Relaxed structures from a DFT study of Re on Si's site in Si2ON2 (Cmc21)

They can include metastable forms and reference structures, such as a clean host or a free molecule. Learned potentials proposed many of the starting structures, and made any amorphous part.

A periodic cell (N32O16ReSi31, charge -4, atomic moments summing to 0.7 μB), relaxed in r2SCAN:
80
Lattice="8.8846 -5.5009 0 -8.8846 -5.5009 0 0 -5.5009 -9.712" pbc="T T T"
Si 2.92 -12.9 -9.677
Si 1.588 -10.155 -9.69
Si 2.929 -7.432 -9.69
O -4.346 -12.73 -9.552
O -0.007 -9.851 -9.502
O 4.489 -12.507 -9.427
N 7.034 -11.766 -9.131
N -2.416 -14.491 -9.013
N -1.902 -11.723 -9.012
N -2.531 -8.973 -9.024
N 2.581 -14.356 -8.913
N -6.692 -11.687 -8.903
N 1.961 -11.652 -8.923
N 2.515 -8.953 -8.915
O 8.66 -10.315 -8.37
Si -1.197 -6.088 -7.542
Si 6.067 -9.122 -7.359
Si -1.566 -11.836 -7.33
Si -5.969 -9.049 -7.295
Si -2.806 -8.992 -7.319
Si 1.699 -6.291 -7.32
Si 1.602 -11.821 -7.249
Si 2.901 -9.079 -7.246
O 4.484 -9.425 -7.09
O 0.011 -12.124 -7.042
O -4.376 -9.296 -6.986
O 0.171 -6.777 -6.916
N -2.496 -13.087 -6.589
N -1.932 -10.321 -6.596
N -2.337 -7.511 -6.627
N 2.488 -13.057 -6.469
N -6.805 -10.319 -6.486
N 1.995 -10.326 -6.456
N 6.92 -10.345 -6.532
N 2.581 -7.579 -6.486
Si -2.788 -7.421 -4.985
Si -1.582 -10.208 -4.912
Si 6.014 -7.478 -4.913
Si -1.538 -4.712 -4.908
Si 1.634 -4.66 -4.862
Si 1.598 -10.197 -4.761
Si 2.861 -7.458 -4.807
Si -5.988 -7.382 -4.802
O -4.378 -7.101 -4.682
O 0.04 -4.367 -4.668
O -0.006 -9.946 -4.642
O 4.453 -7.198 -4.593
N -2.006 -11.708 -4.184
N -2.472 -8.942 -4.172
N 6.417 -8.977 -4.148
N -6.374 -8.908 -4.077
N -1.883 -6.213 -4.133
N 2.012 -6.147 -4.08
N 1.999 -11.671 -3.981
N 2.413 -8.903 -3.996
Si -2.814 -9.144 -2.481
Si -1.518 -6.366 -2.469
Si 7.25 -6.408 -2.495
Si -2.916 -3.644 -2.486
O 8.785 -6.946 -2.45
Si 1.659 -6.288 -2.406
Si 2.891 -3.55 -2.412
O 4.411 -9.503 -2.296
O -4.415 -9.371 -2.248
Si 2.787 -9.101 -2.248
O 0.069 -6.581 -2.21
Si -7.444 -6.325 -2.231
N -2.033 -10.449 -1.735
N -2.424 -7.62 -1.739
N 6.296 -7.641 -1.746
N 2.688 -7.411 -1.68
N -1.95 -4.863 -1.717
N -6.387 -7.602 -1.63
N 1.963 -4.775 -1.648
N -0.024 -9.266 -0.988
Re 1.499 -10.12 -0.582
Si -2.778 -7.517 -0.06
Si -2.867 -1.925 -0.056
Si -1.245 -10.157 -0.032
Si -1.584 -4.694 -0.045

A periodic cell (N32O16ReSi31, charge -2, atomic moments summing to 0.8 μB), relaxed in r2SCAN:
80
Lattice="8.8846 -5.5009 0 -8.8846 -5.5009 0 0 -5.5009 -9.712" pbc="T T T"
Si 2.992 -12.886 -9.707
Si 1.565 -10.169 -9.705
Re 0.979 -15.273 -9.553
O 4.542 -12.379 -9.589
O -4.444 -12.67 -9.503
O -0.035 -9.905 -9.481
O 0.192 -13.779 -9.19
N -2.491 -14.548 -9.015
N -7.006 -11.666 -8.977
N -1.971 -11.743 -8.968
N -2.56 -8.992 -8.976
N 2.454 -8.903 -8.965
N -1.85 -6.296 -8.976
N 2.017 -11.65 -8.949
N -6.001 -8.864 -8.95
Si 6.034 -9.15 -7.353
Si -1.538 -11.886 -7.314
Si 1.617 -11.825 -7.29
Si -5.918 -9.057 -7.303
Si -2.854 -9.124 -7.281
Si 2.868 -9.054 -7.304
Si -1.519 -6.38 -7.31
Si 1.591 -6.288 -7.324
O 4.445 -9.403 -7.087
O 0.038 -12.107 -7.011
O -4.385 -9.423 -6.85
O 0.039 -6.66 -6.948
N -2.449 -13.148 -6.568
N -1.923 -10.376 -6.559
N 2.524 -13.06 -6.516
N 6.921 -10.389 -6.549
N -6.887 -10.293 -6.539
N 1.971 -10.305 -6.526
N -2.443 -7.621 -6.54
N 2.52 -7.547 -6.539
Si -1.565 -10.235 -4.884
Si 1.59 -10.168 -4.852
Si -2.852 -7.486 -4.875
Si 6.032 -7.498 -4.905
Si -6.009 -7.416 -4.852
Si 2.879 -7.425 -4.869
Si -1.568 -4.738 -4.886
Si 1.597 -4.667 -4.88
O 4.469 -7.148 -4.651
O 0.004 -4.393 -4.655
O -0.001 -9.884 -4.635
O -4.418 -7.134 -4.62
N -1.937 -11.756 -4.157
N 1.97 -11.672 -4.104
N -2.5 -9.001 -4.121
N 6.383 -9.006 -4.128
N -6.415 -8.913 -4.094
N 2.478 -8.908 -4.095
N -1.927 -6.245 -4.115
N 1.995 -6.16 -4.102
Si 7.295 -6.404 -2.477
Si -2.9 -3.653 -2.454
Si -2.877 -9.159 -2.44
Si 2.815 -9.093 -2.391
Si -1.557 -6.396 -2.44
Si -7.345 -6.288 -2.422
Si 1.612 -6.323 -2.428
Si 2.841 -3.545 -2.421
O -0.019 -12.245 -2.277
O 4.408 -9.458 -2.229
O -4.47 -9.384 -2.214
O 0.03 -6.658 -2.23
N -2.028 -10.442 -1.716
N 1.803 -10.277 -1.728
N 6.41 -7.666 -1.707
N -2.461 -7.65 -1.693
N -6.405 -7.539 -1.681
N 2.56 -7.532 -1.677
N -1.977 -4.895 -1.688
N 1.926 -4.798 -1.672
Si 7.498 -4.774 -0.057
Si -2.864 -7.524 -0.015
Si -1.614 -4.735 -0.012
Si -2.838 -1.946 -0.032
Si 2.823 -1.86 -0.002

A periodic cell (N32O16ReSi31, charge -2, atomic moments summing to 2.6 μB), relaxed in r2SCAN:
80
Lattice="8.8846 -5.5009 0 -8.8846 -5.5009 0 0 -5.5009 -9.712" pbc="T T T"
Si -2.852 -13.007 -9.711
Si 2.926 -12.915 -9.704
Si 7.449 -10.255 -9.704
Si -1.593 -10.229 -9.708
Si 1.583 -10.17 -9.707
Si 2.837 -7.362 -9.705
O 0.148 -13.671 -9.629
O 4.497 -12.487 -9.553
O -4.431 -12.662 -9.494
O -0.014 -9.897 -9.479
N -2.509 -14.529 -8.977
N -6.991 -11.687 -8.978
N -2.531 -8.987 -8.956
N 2.489 -8.918 -8.971
N -1.974 -11.725 -8.948
N 2.025 -11.642 -8.946
N -6.151 -8.89 -8.939
N -1.922 -6.268 -8.936
Si -1.539 -11.883 -7.3
Si 1.616 -11.836 -7.296
Si -5.952 -9.08 -7.304
Si -2.853 -9.127 -7.269
Si 2.865 -9.062 -7.304
Si 6.02 -9.137 -7.315
Si -1.539 -6.378 -7.283
Si 1.591 -6.298 -7.343
O 0.037 -12.146 -7.034
O 4.438 -9.404 -7.044
O 0.028 -6.647 -6.969
O -4.4 -9.426 -6.903
N -2.45 -13.137 -6.542
N 2.528 -13.07 -6.521
N -1.92 -10.375 -6.535
N 6.918 -10.378 -6.526
N -6.904 -10.308 -6.533
N 1.958 -10.314 -6.533
N -2.447 -7.627 -6.516
N 2.51 -7.554 -6.543
Si -1.554 -10.226 -4.862
Si 1.599 -10.179 -4.858
Si -2.851 -7.481 -4.854
Si 6.038 -7.478 -4.878
Si -6.005 -7.435 -4.86
Si 2.886 -7.425 -4.882
Si -1.568 -4.726 -4.865
Si 1.596 -4.68 -4.876
O 0.013 -9.88 -4.62
O -4.42 -7.145 -4.61
O 4.472 -7.128 -4.646
O 0.006 -4.392 -4.634
N -1.933 -11.738 -4.122
N 1.969 -11.693 -4.122
N -2.481 -8.99 -4.098
N 6.394 -8.986 -4.105
N -6.4 -8.931 -4.095
N 2.512 -8.921 -4.12
N -1.943 -6.229 -4.1
N 1.997 -6.172 -4.106
Si -2.857 -9.145 -2.419
Si 2.846 -9.085 -2.425
Si -1.558 -6.383 -2.429
Si 7.317 -6.392 -2.443
Si -7.32 -6.32 -2.439
Si 1.611 -6.326 -2.435
Si -2.879 -3.635 -2.431
Si 2.865 -3.56 -2.422
O 0.001 -12.257 -2.27
O 0.028 -6.632 -2.268
O -4.447 -9.414 -2.207
O 4.429 -9.444 -2.211
N 1.839 -10.29 -1.791
N -1.981 -10.413 -1.68
N -6.374 -7.55 -1.685
N -2.469 -7.631 -1.68
N 6.416 -7.644 -1.678
N 2.556 -7.544 -1.691
N -1.966 -4.882 -1.67
N 1.941 -4.807 -1.675
Re 0.941 -9.784 -0.017
Si -2.856 -1.954 -0.005

A periodic cell (N32O16ReSi31, charge -3), relaxed in r2SCAN:
80
Lattice="8.8846 -5.5009 0 -8.8846 -5.5009 0 0 -5.5009 -9.712" pbc="T T T"
Si -2.941 -12.904 -9.674
Si -1.659 -10.103 -9.675
Si 2.76 -7.49 -9.69
Si -2.885 -7.302 -9.673
Si -1.37 -15.545 -9.647
O 4.423 -12.477 -9.49
N -4.764 -10.143 -9.521
O -0.056 -9.899 -9.468
Re -6.412 -9.845 -9.523
O -4.521 -12.793 -9.424
O 0.11 -15.136 -9.328
N 1.867 -11.787 -9.015
N 2.473 -9.056 -8.973
N 1.788 -6.378 -8.951
N -2.472 -14.378 -8.929
N -2.067 -11.61 -8.932
N 6.968 -11.582 -8.934
N -2.456 -8.797 -8.885
Si 1.535 -11.902 -7.33
Si -1.635 -11.77 -7.279
Si -6.057 -9.199 -7.301
Si 2.831 -9.123 -7.297
Si 5.994 -9.03 -7.284
Si 1.531 -6.353 -7.313
Si -1.574 -6.258 -7.262
Si -2.916 -8.993 -7.235
O -0.067 -12.114 -7.071
O 4.426 -9.393 -7.046
O -0.044 -6.63 -6.925
O -4.449 -9.29 -6.829
N 2.385 -13.154 -6.536
N -2.554 -13.008 -6.511
N 1.943 -10.396 -6.549
N -1.982 -10.26 -6.51
N 6.915 -10.252 -6.493
N 2.433 -7.63 -6.537
N -2.52 -7.482 -6.491
N 1.943 -4.911 -6.44
Si 1.566 -10.217 -4.864
Si -6.085 -7.47 -4.886
Si 2.792 -7.451 -4.874
Si -1.603 -10.119 -4.84
Si -2.92 -7.362 -4.831
Si 5.952 -7.35 -4.841
Si 1.531 -4.702 -4.839
Si -1.606 -4.602 -4.829
O -0.019 -9.864 -4.652
O -4.508 -7.1 -4.627
O 4.37 -7.06 -4.636
O -0.032 -4.313 -4.567
N 1.864 -11.752 -4.14
N -2.036 -11.598 -4.064
N -6.398 -8.975 -4.095
N 2.46 -8.951 -4.149
N -2.485 -8.855 -4.062
N 6.412 -8.828 -4.084
N 1.823 -6.22 -4.136
N -2.035 -6.097 -4.059
Si 1.515 -6.292 -2.47
O 4.414 -9.338 -2.406
Si 2.79 -9.057 -2.412
Si -2.862 -9.047 -2.381
Si -7.352 -6.315 -2.425
Si -1.642 -6.256 -2.388
Si 7.299 -6.27 -2.396
Si 2.852 -3.573 -2.421
Si -2.918 -3.492 -2.424
O -0.047 -12.236 -2.246
O -4.443 -9.414 -2.189
O -0.068 -6.593 -2.172
N 1.84 -10.301 -1.847
N 2.567 -7.419 -1.847
N -6.407 -7.578 -1.684
N 1.876 -4.791 -1.697
N -1.877 -10.245 -1.631
N -2.559 -7.508 -1.643
N 6.347 -7.496 -1.642
N -2.01 -4.74 -1.644
Si 2.868 -7.521 -0.124
Si 1.519 -4.752 -0.01

A periodic cell (N32O16ReSi31, charge -1), relaxed in r2SCAN:
80
Lattice="8.8846 -5.5009 0 -8.8846 -5.5009 0 0 -5.5009 -9.712" pbc="T T T"
Si 2.991 -12.865 -9.702
Si 1.55 -10.148 -9.708
Si 2.848 -7.355 -9.709
Re 1.055 -15.396 -9.631
O 4.542 -12.378 -9.565
O -4.426 -12.681 -9.485
O -0.044 -9.887 -9.482
O 0.272 -13.898 -9.279
N -2.432 -14.557 -9.012
N -1.946 -11.757 -8.969
N 2.01 -11.632 -8.955
N -2.574 -9.005 -8.971
N -6.014 -8.86 -8.955
N 2.43 -8.87 -8.96
N -1.84 -6.309 -8.974
N -6.99 -11.635 -8.942
Si 6.049 -9.161 -7.354
Si -1.533 -11.896 -7.308
Si 1.619 -11.813 -7.293
Si -2.859 -9.141 -7.275
Si 2.878 -9.05 -7.306
Si -5.909 -9.041 -7.301
Si -1.53 -6.401 -7.301
Si 1.595 -6.303 -7.272
O 4.453 -9.409 -7.124
O 0.047 -12.134 -7.024
O 0.04 -6.673 -6.962
O -4.394 -9.446 -6.846
N -2.447 -13.16 -6.566
N -1.921 -10.388 -6.556
N -6.939 -10.26 -6.562
N 2.545 -13.041 -6.522
N 6.929 -10.402 -6.549
N 1.966 -10.289 -6.529
N -2.45 -7.637 -6.535
N 2.542 -7.538 -6.532
Si -1.571 -10.243 -4.88
Si 1.579 -10.149 -4.861
Si -2.849 -7.492 -4.868
Si 6.029 -7.508 -4.903
Si -5.996 -7.396 -4.856
Si 2.885 -7.404 -4.857
Si -1.577 -4.743 -4.879
Si 1.578 -4.635 -4.877
O -0.007 -9.882 -4.626
O -4.411 -7.12 -4.608
O 4.471 -7.14 -4.636
O -0.01 -4.37 -4.641
N -1.935 -11.769 -4.156
N 1.976 -11.65 -4.105
N -2.509 -9.012 -4.119
N 6.354 -9.022 -4.125
N -6.42 -8.887 -4.093
N 2.463 -8.888 -4.093
N -1.914 -6.256 -4.115
N 1.994 -6.133 -4.11
Si 7.273 -6.423 -2.479
Si -7.381 -6.301 -2.452
Si -2.876 -9.159 -2.438
Si 2.818 -9.051 -2.405
Si -1.553 -6.397 -2.438
Si 1.609 -6.292 -2.43
Si -2.921 -3.669 -2.448
Si 2.846 -3.52 -2.42
O 8.849 -6.766 -2.268
O 4.38 -9.487 -2.208
O -4.471 -9.368 -2.197
O 0.036 -6.646 -2.219
N 1.72 -10.236 -1.753
N -2.015 -10.446 -1.716
N -2.447 -7.658 -1.689
N 6.382 -7.675 -1.704
N -6.398 -7.493 -1.675
N 2.562 -7.509 -1.677
N -1.992 -4.904 -1.684
N 1.922 -4.767 -1.673
Si 7.504 -4.806 -0.07
Si -2.838 -7.533 -0.013
Si -1.619 -4.739 -0.01
Si -2.845 -1.959 -0.023

A periodic cell (N64O32ReSi63, charge +1, atomic moments summing to 1.8 μB), relaxed in r2SCAN:
160
Lattice="-8.8846 0 9.712 8.8846 0 9.712 -8.8846 11.0019 0" pbc="T T T"
N -6.363 7.542 0.752
Si -1.578 4.669 2.421
Si -6.007 7.41 2.433
Si -2.945 1.937 2.455
Si -7.311 10.155 2.461
O -4.438 7.096 2.688
O -8.897 9.886 2.661
N -1.971 0.702 3.168
N 1.957 0.685 3.169
N -2.524 3.445 3.18
N -6.946 6.183 3.185
N -6.387 8.921 3.193
Si -1.583 0.838 4.842
Si -6.017 3.587 4.836
Si -1.573 6.338 4.847
Si 1.564 0.829 4.853
Si -2.876 3.593 4.857
Si -7.316 6.327 4.86
Si -11.758 9.086 4.855
Si -6.01 9.072 4.868
O -0.007 1.154 5.068
O -4.449 3.916 5.108
O -8.885 6.658 5.11
O -4.442 9.412 5.109
N -6.367 2.063 5.579
N -2.49 2.084 5.606
N 2.483 2.072 5.603
N -6.953 4.809 5.612
N -1.945 4.831 5.604
N -6.382 7.562 5.614
N -2.505 7.572 5.607
N -10.835 10.332 5.603
N -6.948 10.319 5.601
Si -5.955 1.945 7.229
Si -2.829 1.936 7.281
Si 2.837 1.92 7.28
Si -7.336 4.663 7.28
Si -1.569 4.689 7.275
Si 1.563 4.673 7.278
Si -11.75 7.426 7.285
Si -6.018 7.412 7.287
Si -2.875 7.421 7.279
Si -10.458 10.175 7.276
Si -7.321 10.167 7.277
Si -1.596 10.186 7.292
O -4.407 1.628 7.531
O 4.409 1.605 7.513
O -8.9 4.32 7.539
O -0.004 4.357 7.521
O -4.445 7.091 7.535
O -8.89 9.834 7.514
N -6.847 0.631 7.928
N -1.927 0.685 8.037
N 1.921 0.676 8.034
N -2.466 3.438 8.038
N 2.467 3.424 8.034
N -10.827 6.183 8.04
N -6.951 6.167 8.039
N -1.942 6.191 8.038
N 1.945 6.173 8.036
N -11.387 8.939 8.035
N -6.392 8.927 8.03
N -2.498 8.929 8.04
N -6.408 3.404 8.05
Si -1.571 0.829 9.714
Si 1.567 0.827 9.711
Re -7.437 0.941 9.708
Si 7.075 0.856 9.719
Si -2.822 3.594 9.708
Si 2.829 3.588 9.707
Si 5.935 3.617 9.707
Si -5.946 3.66 9.693
Si -10.472 6.327 9.715
Si -7.328 6.332 9.71
Si -1.563 6.343 9.709
Si 1.562 6.324 9.706
Si -14.88 9.025 9.682
Si -11.756 9.085 9.706
Si -6.026 9.077 9.703
Si -2.887 9.065 9.709
O -4.388 3.991 9.916
O 4.38 4.009 9.932
O 0.002 6.707 9.945
O -13.335 9.423 9.934
O -4.453 9.402 9.949
O -0.003 1.159 9.969
O -9.166 1.429 10.023
O -8.898 6.643 9.969
N -6.23 2.142 10.521
N -2.503 2.074 10.471
N 2.505 2.067 10.462
N 6.157 2.077 10.466
N -10.848 4.811 10.462
N -6.935 4.822 10.463
N -1.9 4.828 10.468
N 1.881 4.81 10.461
N -11.395 7.576 10.465
N -6.392 7.566 10.456
N -2.504 7.57 10.468
N -15.832 10.249 10.474
N -10.837 10.324 10.468
N -6.949 10.316 10.458
N -1.974 10.328 10.462
Si 2.836 1.923 12.145
Si -7.315 4.668 12.138
Si -1.569 4.689 12.149
Si 1.551 4.679 12.141
Si -11.752 7.426 12.142
Si -6.017 7.415 12.127
Si -2.875 7.428 12.142
Si -10.452 10.171 12.139
Si -7.323 10.164 12.13
Si -1.597 10.192 12.139
Si -5.945 1.932 12.218
Si -2.833 1.929 12.153
O -8.887 4.325 12.364
O -0.009 4.35 12.424
O -4.446 7.088 12.379
O -8.888 9.811 12.374
O -4.395 1.575 12.458
O 4.39 1.587 12.476
N -1.901 0.689 12.896
N 1.897 0.681 12.882
N -6.373 3.442 12.909
N -2.501 3.448 12.893
N 2.486 3.442 12.883
N -10.815 6.185 12.884
N -6.954 6.179 12.884
N -1.943 6.196 12.9
N -11.393 8.942 12.893
N -6.377 8.929 12.872
N -2.505 8.942 12.892
Si -6.007 9.063 14.541
Si -1.563 0.833 14.577
Si 1.561 0.822 14.558
Si -6.016 3.59 14.585
Si -2.872 3.589 14.566
Si -7.32 6.329 14.557
Si -1.573 6.336 14.574
Si -11.755 9.083 14.568
O -4.445 3.908 14.827
O -8.886 6.665 14.814
O -4.447 9.41 14.812
O 0.003 1.165 14.856
N -2.505 2.074 15.315
N -6.952 4.823 15.319
N -1.947 4.825 15.326
N -6.374 7.556 15.305
N -2.499 7.579 15.324
N -10.823 10.321 15.327
N -6.969 10.287 15.28
Si -7.315 10.111 16.941
Si -2.913 1.942 16.975
Si -1.587 4.67 17.001
Si -6.006 7.392 16.974
O -4.437 7.091 17.238
O -8.89 9.931 17.289
N -6.402 8.898 17.732
N -2.027 0.683 17.752
N -2.537 3.44 17.753

A periodic cell (N64O32ReSi63, charge -1), relaxed in r2SCAN:
160
Lattice="-8.8846 0 9.712 8.8846 0 9.712 -8.8846 11.0019 0" pbc="T T T"
N -6.288 7.464 0.731
Si -1.575 4.665 2.416
Si -5.998 7.412 2.423
Si -7.312 10.169 2.36
Si -2.972 1.935 2.45
O -4.425 7.097 2.711
O -8.897 9.892 2.708
N -1.989 0.706 3.166
N 2.005 0.654 3.171
N -2.524 3.443 3.173
N -6.929 6.17 3.178
N -6.407 8.908 3.181
Si -1.573 0.841 4.831
Si 1.586 0.801 4.827
Si -1.564 6.338 4.846
Si -11.752 9.088 4.848
Si -6.022 9.062 4.839
Si -6.015 3.556 4.859
Si -2.872 3.591 4.853
Si -7.301 6.313 4.851
O 0.009 1.136 5.046
O -4.444 3.914 5.096
O -8.873 6.648 5.099
O -4.448 9.397 5.101
N -6.356 2.043 5.6
N 2.487 2.049 5.607
N -2.468 2.09 5.606
N -6.949 4.801 5.606
N -1.946 4.834 5.603
N -6.375 7.551 5.609
N -2.488 7.578 5.608
N -10.836 10.338 5.602
N -6.944 10.301 5.608
Si -5.997 1.885 7.299
Si -2.837 1.94 7.279
Si 2.847 1.9 7.277
Si -7.312 4.649 7.281
Si -1.562 4.689 7.272
Si 1.574 4.651 7.271
Si -11.738 7.42 7.276
Si -6.013 7.409 7.28
Si -2.863 7.43 7.282
Si -10.457 10.179 7.274
Si -7.316 10.155 7.276
Si -1.56 10.189 7.299
O 4.423 1.594 7.507
O -4.399 1.654 7.521
O -8.891 4.327 7.526
O 0.002 4.356 7.508
O -4.435 7.096 7.528
O -8.889 9.831 7.516
N -6.825 0.597 7.978
N -1.922 0.688 8.036
N 1.935 0.658 8.043
N -6.36 3.432 8.023
N -2.441 3.436 8.039
N 2.459 3.394 8.039
N 1.971 6.138 8.03
N -10.81 6.184 8.038
N -6.949 6.173 8.031
N -1.93 6.194 8.037
N -11.377 8.932 8.031
N -6.389 8.919 8.035
N -2.497 8.939 8.039
Si -1.575 0.84 9.713
Si 1.574 0.817 9.717
Si 7.086 0.905 9.745
Si -5.914 3.641 9.677
Si -2.822 3.617 9.703
Si 2.818 3.576 9.711
Si 5.903 3.614 9.706
Si -10.462 6.315 9.716
Si -7.314 6.317 9.707
Si 1.588 6.302 9.701
Si -1.537 6.351 9.707
Si -14.883 8.992 9.665
Si -11.748 9.077 9.705
Si -6.021 9.069 9.708
Si -2.872 9.081 9.709
Re -7.553 0.938 9.874
O -4.36 4.095 9.876
O 4.355 4.064 9.907
O 0.029 6.718 9.925
O -13.319 9.377 9.926
O 0.002 1.161 9.97
O -8.888 6.625 9.969
O -4.448 9.39 9.953
O -9.285 1.591 10.178
N -15.882 10.091 10.424
N 2.522 2.05 10.474
N -2.507 2.09 10.467
N 6.026 2.063 10.452
N -6.149 2.181 10.492
N -10.862 4.802 10.461
N -6.915 4.822 10.454
N -1.863 4.831 10.466
N 1.839 4.771 10.461
N -11.371 7.57 10.469
N -6.39 7.561 10.456
N -2.481 7.578 10.465
N -10.834 10.33 10.465
N -6.948 10.308 10.466
N -1.976 10.347 10.462
Si -5.952 1.914 12.144
Si -7.299 4.646 12.121
Si -11.747 7.429 12.144
Si -6.013 7.405 12.126
Si -2.864 7.436 12.137
Si -10.45 10.176 12.137
Si -7.321 10.153 12.142
Si -1.574 10.204 12.134
Si -2.847 1.932 12.152
Si 2.828 1.909 12.167
Si -1.561 4.69 12.15
Si 1.553 4.666 12.151
O -8.884 4.339 12.354
O -4.436 7.089 12.365
O -8.889 9.795 12.366
O -4.391 1.58 12.49
O 4.375 1.582 12.538
O -0.008 4.351 12.462
N -1.889 0.697 12.889
N 1.889 0.667 12.895
N -6.383 3.42 12.908
N 2.479 3.428 12.896
N -2.501 3.455 12.891
N -10.808 6.187 12.884
N -6.941 6.163 12.877
N -1.937 6.2 12.896
N -11.386 8.945 12.896
N -6.376 8.916 12.878
N -2.504 8.949 12.885
Si -7.305 6.303 14.549
Si -1.554 0.833 14.575
Si 1.577 0.799 14.593
Si -6.019 3.558 14.569
Si -2.873 3.588 14.566
Si -1.562 6.334 14.569
Si -11.757 9.091 14.572
Si -6.015 9.051 14.556
O -4.447 3.893 14.827
O -8.873 6.649 14.807
O -4.443 9.388 14.807
O 0.009 1.156 14.855
N -2.491 2.078 15.316
N -6.947 4.797 15.314
N -1.95 4.828 15.327
N -6.352 7.521 15.289
N -2.477 7.583 15.318
N -10.831 10.331 15.331
N -6.971 10.261 15.291
Si -2.893 1.933 16.981
Si -1.577 4.665 17.003
Si -5.992 7.369 16.963
Si -7.279 10.145 17.001
O -4.416 7.048 17.21
O -8.878 9.86 17.246
N -6.372 8.854 17.706
N -1.993 0.69 17.761
N -2.543 3.444 17.753

A periodic cell (N64O32ReSi63, charge -3), relaxed in r2SCAN:
160
Lattice="-8.8846 0 9.712 8.8846 0 9.712 -8.8846 11.0019 0" pbc="T T T"
N -6.339 7.457 0.725
Si -2.851 1.922 2.415
Si -1.561 4.674 2.424
Si -6.001 7.402 2.4
Si -7.317 10.139 2.406
Si -10.416 10.193 2.434
O -4.422 7.077 2.669
O -8.889 9.821 2.79
N -6.938 6.165 3.142
N -1.926 0.697 3.199
N -2.496 3.442 3.175
N -6.397 8.871 3.201
N 1.982 0.554 3.317
Si -6.021 3.565 4.828
Si -2.87 3.592 4.847
Si -7.315 6.335 4.805
Si -1.553 0.839 4.868
Si 1.582 0.753 4.921
Si -1.558 6.333 4.861
Si -6.018 9.049 4.852
Si -11.763 9.098 4.856
O -4.444 3.93 5.056
O -8.884 6.689 5.078
O -4.444 9.386 5.116
O 0.014 1.115 5.181
N -6.38 2.068 5.541
N -6.994 4.82 5.513
N 2.52 2.012 5.644
N -2.438 2.108 5.604
N -1.95 4.834 5.62
N -6.366 7.535 5.604
N -2.468 7.583 5.626
N -10.851 10.338 5.632
N -6.946 10.248 5.673
Si -7.308 4.708 7.196
O -4.442 1.624 7.302
Si -6.059 1.937 7.282
Si -2.885 1.94 7.263
Si 2.909 1.882 7.302
Si 1.583 4.635 7.273
Si -10.453 4.686 7.29
Si -1.575 4.671 7.294
Si -11.755 7.433 7.29
Si -6.009 7.41 7.277
Si -2.857 7.445 7.3
Si -7.316 10.136 7.326
Si -10.476 10.193 7.308
O 0.002 4.335 7.525
O -8.878 4.371 7.486
O -4.43 7.101 7.525
O 4.488 1.573 7.56
O -8.902 9.853 7.574
N -7.026 0.703 7.849
N -6.258 3.583 7.824
N 2.509 3.393 8.038
N 1.955 6.143 8.018
N -10.813 6.202 8.046
N -6.975 6.205 8.003
N -1.933 6.193 8.043
N -2.509 8.962 8.05
N 1.965 0.649 8.059
N -1.962 0.704 8.053
N -2.486 3.432 8.052
N -11.401 8.943 8.051
N -6.369 8.909 8.061
Si -6.008 3.462 9.56
Si 1.568 0.789 9.724
Si -1.612 0.851 9.734
Si 2.871 3.538 9.712
Si -11.748 3.568 9.726
Si -2.89 3.603 9.724
Si -10.433 6.333 9.721
Si -7.289 6.261 9.693
Si -1.566 6.344 9.719
Si 1.583 6.279 9.695
Si -14.959 9.027 9.718
Si -5.987 9.04 9.729
Si -11.781 9.074 9.729
Si -2.826 9.134 9.732
Si 7.532 0.907 9.761
N -4.783 0.863 9.886
Re -6.428 1.176 9.91
O -4.446 3.973 9.898
O 0.014 6.633 9.939
O -0.008 1.105 9.956
O 4.437 3.894 9.958
O -8.856 6.631 9.959
O -13.352 9.217 9.982
O -4.421 9.405 9.986
O -8.773 1.34 10.114
N -6.939 4.739 10.408
N 1.904 4.753 10.44
N -6.35 7.511 10.448
N 2.513 2.022 10.464
N -2.435 2.138 10.529
N 6.38 2.064 10.46
N -10.839 4.832 10.47
N -1.952 4.848 10.48
N -11.323 7.583 10.489
N -2.469 7.602 10.472
N -15.936 10.119 10.478
N -10.87 10.336 10.479
N -6.943 10.273 10.466
N -1.878 10.357 10.473
Si -6.031 1.767 12.135
Si 2.881 1.891 12.143
Si -7.285 4.581 12.086
Si 1.572 4.65 12.123
Si -1.573 4.685 12.148
Si -11.74 7.428 12.148
Si -6.003 7.366 12.125
Si -2.854 7.449 12.14
Si -7.315 10.137 12.142
Si -10.47 10.187 12.145
Si -2.89 1.944 12.183
O 4.459 1.585 12.389
O -0.002 4.348 12.386
O -8.879 4.355 12.364
O -4.421 7.087 12.378
O -8.897 9.83 12.365
O -4.419 1.657 12.598
N 1.95 0.645 12.88
N -1.932 0.692 12.905
N -6.439 3.335 12.899
N 2.513 3.418 12.853
N -2.482 3.458 12.926
N -6.904 6.105 12.868
N -10.815 6.186 12.903
N -1.931 6.205 12.896
N -11.384 8.941 12.912
N -6.396 8.875 12.873
N -2.51 8.961 12.894
Si -6.027 3.503 14.544
Si -7.286 6.264 14.541
Si -1.563 0.836 14.579
Si 1.591 0.8 14.576
Si -2.879 3.584 14.588
Si -1.573 6.348 14.57
Si -6.036 9.037 14.554
Si -11.751 9.092 14.587
O 0.01 1.138 14.787
O -4.46 3.88 14.817
O -8.858 6.621 14.789
O -4.46 9.38 14.794
N -2.471 2.085 15.348
N -6.947 4.756 15.312
N -1.967 4.848 15.335
N -6.36 7.506 15.296
N -2.49 7.591 15.329
N -10.847 10.342 15.344
N -6.986 10.25 15.268
Si -2.811 1.91 17.033
Si -6.014 7.408 16.984
Si -10.419 10.188 17.018
Si -7.321 10.182 16.994
O -4.435 7.063 17.219
O -8.886 9.726 17.186
N -6.377 8.906 17.725
N -1.842 0.704 17.779
N -2.492 3.448 17.761
